Crystal record: Ca2Mg2Si3Ge3 (Pm)

Ca2Mg2Si3Ge3 was built from Mg2C3 (Pnnm) by replacing 50% of the Mg by Ca in an ordered pattern, then replacing C by Si, then replacing 50% of the Si by Ge in an ordered pattern.

r2SCAN: meta-GGA DFT (our DFT code), gave the structure
PET-OMAD-S: machine-learned potential, relaxed for itself

Computing times, on virtual CPUs of a shared Intel Xeon server
Method | k-points | One run
r2SCAN (our DFT code) | 4×5×8 | 4.1 min on 1 CPU
OFR2 (VASP) | 4×5×8 | not given
r2SCAN+D3(BJ) (our DFT code) | 4×5×8 | 96 s on 1 CPU
HSE06 (VASP) | 2×3×4 | not given
PET-OMAD-S | n/a | under 1 s on 1 CPU
One run is the wall time to compute the 10-atom cell from scratch, at fixed geometry with those k-points, plus any analysis of its bands, orbitals and charges, which differs between methods.

Formation energy (eV/atom): r2SCAN gives −0.208, PET-OMAD-S gives −0.203
Volume per atom (Å³): r2SCAN gives 23.09, PET-OMAD-S gives 22.80
Bulk modulus (GPa): PET-OMAD-S gives 48

It has no band gap in r2SCAN.

At 0 K, r2SCAN finds no imaginary vibration at the zone centre. Its r2SCAN energy of mixing from CaMgSi3 and CaMgGe3 in the Pmn21 structure is −33 meV/atom.

data_Ca2Mg2Si3Ge3
_symmetry_space_group_name_H-M 'Pm'
_symmetry_Int_Tables_number 6
_cell_length_a 6.747
_cell_length_b 4.185
_cell_length_c 8.177
_cell_angle_alpha 90
_cell_angle_beta 90.28
_cell_angle_gamma 90
loop_
_atom_site_label
_atom_site_fract_x
_atom_site_fract_y
_atom_site_fract_z
Si1 0.1247 0 0.8572
Si2 0.6368 0.5 0.6401
Si3 0.8397 0 0.6766
Ge1 0.0255 0 0.1384
Ge2 0.5264 0.5 0.3613
Ge3 0.3412 0.5 0.8244
Ca1 0.2533 0 0.4918
Mg1 0.7509 0 0.3551
Mg2 0.2498 0.5 0.1455
Ca2 0.7516 0.5 0.0094